Relaxed structures: ScP

Films of ScP with (001) faces were cut to different thicknesses. Each has the bulk's composition, and bare surfaces. The in-plane lattice was held at the bulk's, and all atoms relaxed.

The (001) surface of ScP (Fm-3m), 5.3 Å film, relaxed in PBEsol (GPAW):
4
Lattice="3.713 0 0 0 3.713 0 0 0 15.6266" pbc="T T F"
P 0 0 6.409
Sc 1.856 1.856 6.617
Sc 0 0 9.01
P 1.856 1.856 9.218

The (001) surface of ScP (Fm-3m), 10.5 Å film, relaxed in PBEsol (GPAW):
8
Lattice="3.713 0 0 0 3.713 0 0 0 20.8799" pbc="T T F"
P 0 0 6.417
Sc 1.856 1.856 6.595
Sc 0 0 9.106
P 1.856 1.856 9.149
P 0 0 11.731
Sc 1.856 1.856 11.774
Sc 0 0 14.285
P 1.856 1.856 14.463

The (001) surface of ScP (Fm-3m), 15.8 Å film, relaxed in PBEsol (GPAW):
12
Lattice="3.713 0 0 0 3.713 0 0 0 26.1332" pbc="T T F"
P 0 0 6.418
Sc 1.856 1.856 6.592
Sc 0 0 9.118
P 1.856 1.856 9.14
P 0 0 11.742
Sc 1.856 1.856 11.766
Sc 0 0 14.368
P 1.856 1.856 14.391
P 0 0 16.993
Sc 1.856 1.856 17.015
Sc 0 0 19.541
P 1.856 1.856 19.715
